Relaxed structures: AgAl5

In AgAl5, every Ag atom was replaced by Co, In or Ir. Each began in the structure of AgAl5, and the atoms and the lattice relaxed within its symmetry.

AgAl5 (Pmmm), relaxed in MS-B86bl (VASP):
{"group": "Pmmm", "cell": {"a": 2.84, "b": 4.023, "c": 8.695}, "sites": [["Ag", "1h", 0.5, 0.5, 0.5], ["Al", "1a", 0, 0, 0], ["Al", "2q", 0, 0, 0.3334], ["Al", "2t", 0.5, 0.5, 0.1654]]}

AgAl5 (Pmmm), relaxed in WC (SIESTA):
{"group": "Pmmm", "cell": {"a": 2.838, "b": 4.013, "c": 8.611}, "sites": [["Ag", "1h", 0.5, 0.5, 0.5], ["Al", "1a", 0, 0, 0], ["Al", "2q", 0, 0, 0.332], ["Al", "2t", 0.5, 0.5, 0.1649]]}

CoAl5 (Pmmm), relaxed in PBEsol (our DFT code):
{"group": "Pmmm", "cell": {"a": 2.776, "b": 3.709, "c": 8.357}, "sites": [["Al", "1a", 0, 0, 0], ["Al", "2q", 0, 0, 0.3521], ["Al", "2t", 0.5, 0.5, 0.1823], ["Co", "1h", 0.5, 0.5, 0.5]]}

CoAl5 (Pmmm), relaxed in HSE06 (our DFT code):
{"group": "Pmmm", "cell": {"a": 2.77, "b": 3.702, "c": 8.414}, "sites": [["Al", "1a", 0, 0, 0], ["Al", "2q", 0, 0, 0.3543], ["Al", "2t", 0.5, 0.5, 0.1847], ["Co", "1h", 0.5, 0.5, 0.5]]}

InAl5 (Pmmm), relaxed in PBEsol (our DFT code):
{"group": "Pmmm", "cell": {"a": 2.974, "b": 4.014, "c": 8.963}, "sites": [["Al", "1a", 0, 0, 0], ["Al", "2q", 0, 0, 0.3079], ["Al", "2t", 0.5, 0.5, 0.1549], ["In", "1h", 0.5, 0.5, 0.5]]}

InAl5 (Pmmm), relaxed in MS-B86bl (VASP):
{"group": "Pmmm", "cell": {"a": 2.999, "b": 4.035, "c": 8.997}, "sites": [["Al", "1a", 0, 0, 0], ["Al", "2q", 0, 0, 0.3092], ["Al", "2t", 0.5, 0.5, 0.1553], ["In", "1h", 0.5, 0.5, 0.5]]}

InAl5 (Pmmm), relaxed in HSE06 (our DFT code):
{"group": "Pmmm", "cell": {"a": 2.904, "b": 4.011, "c": 9.363}, "sites": [["Al", "1a", 0, 0, 0], ["Al", "2q", 0, 0, 0.3005], ["Al", "2t", 0.5, 0.5, 0.1509], ["In", "1h", 0.5, 0.5, 0.5]]}

InAl5 (Pmmm), relaxed in WC (SIESTA):
{"group": "Pmmm", "cell": {"a": 2.967, "b": 4.0, "c": 9.063}, "sites": [["Al", "1a", 0, 0, 0], ["Al", "2q", 0, 0, 0.3052], ["Al", "2t", 0.5, 0.5, 0.1536], ["In", "1h", 0.5, 0.5, 0.5]]}

IrAl5 (Pmmm), relaxed in HSE06 (our DFT code):
{"group": "Pmmm", "cell": {"a": 2.864, "b": 3.797, "c": 8.282}, "sites": [["Al", "1a", 0, 0, 0], ["Al", "2q", 0, 0, 0.3461], ["Al", "2t", 0.5, 0.5, 0.175], ["Ir", "1h", 0.5, 0.5, 0.5]]}

InAl5 (Pmmm), held on the lattice of AgAl5, relaxed in r2SCAN (our DFT code):
{"group": "Pmmm", "cell": {"a": 2.834, "b": 4.029, "c": 8.522}, "sites": [["Al", "1a", 0, 0, 0], ["Al", "2q", 0, 0, 0.3128], ["Al", "2t", 0.5, 0.5, 0.1565], ["In", "1h", 0.5, 0.5, 0.5]]}

InAl5 (Pmmm), held on the lattice of AgAl5, relaxed in PBEsol (our DFT code):
{"group": "Pmmm", "cell": {"a": 2.826, "b": 4.014, "c": 8.606}, "sites": [["Al", "1a", 0, 0, 0], ["Al", "2q", 0, 0, 0.3124], ["Al", "2t", 0.5, 0.5, 0.1566], ["In", "1h", 0.5, 0.5, 0.5]]}

InAl5 (Pmmm), held on the lattice of AgAl5, relaxed in HSE06 (our DFT code):
{"group": "Pmmm", "cell": {"a": 2.85, "b": 4.084, "c": 8.539}, "sites": [["Al", "1a", 0, 0, 0], ["Al", "2q", 0, 0, 0.3161], ["Al", "2t", 0.5, 0.5, 0.1579], ["In", "1h", 0.5, 0.5, 0.5]]}
